Relaxed structures: Mn5Si

Films of Mn5Si with (110) faces were cut to different thicknesses. Each has the bulk's composition, and bare surfaces. The in-plane lattice was held at the bulk's, and all atoms relaxed.

Mn5Si (P4/mmm), spin-polarized, relaxed in r2SCAN (VASP) (doubtful):
{"group": "P4/mmm", "cell": {"a": 3.141, "c": 8.588}, "sites": [["Mn", "1a", 0, 0, 0], ["Mn", "2g", 0, 0, 0.3519], ["Mn", "2h", 0.5, 0.5, 0.1793], ["Si", "1d", 0.5, 0.5, 0.5]]}

The (110) surface of Mn5Si (P4/mmm), 5.8 Å film, spin-polarized, relaxed in PBEsol (our DFT code) (doubtful):
18
Lattice="8.5277 0 0 0 3.8475 0 0 0 16.8479" pbc="T T F"
Si 4.264 0 6.229
Mn 0 1.924 6.308
Mn 1.667 0 6.523
Mn 6.86 0 6.523
Mn 2.835 1.924 6.605
Mn 5.692 1.924 6.605
Mn 0 0 8.424
Mn 2.886 0 8.424
Mn 5.642 0 8.424
Mn 1.428 1.924 8.424
Si 4.264 1.924 8.424
Mn 7.099 1.924 8.424
Mn 2.835 1.924 10.242
Mn 5.692 1.924 10.242
Mn 1.667 0 10.325
Mn 6.86 0 10.325
Mn 0 1.924 10.54
Si 4.264 0 10.619

The (110) surface of Mn5Si (P4/mmm), 5.8 Å film, spin-polarized, relaxed in r2SCAN (VASP) (doubtful):
18
Lattice="8.5826 0 0 0 4.4411 0 0 0 16.8479" pbc="T T F"
Si 4.291 0 6.103
Mn 1.545 0 6.248
Mn 7.038 0 6.248
Mn 0 2.221 6.231
Mn 3.02 2.221 6.229
Mn 5.563 2.221 6.229
Mn 0 0 8.424
Mn 3.024 0 8.424
Mn 5.558 0 8.424
Mn 1.543 2.221 8.424
Si 4.291 2.221 8.424
Mn 7.04 2.221 8.424
Mn 1.545 0 10.6
Mn 7.038 0 10.6
Mn 0 2.221 10.617
Mn 3.02 2.221 10.618
Mn 5.563 2.221 10.618
Si 4.291 0 10.745
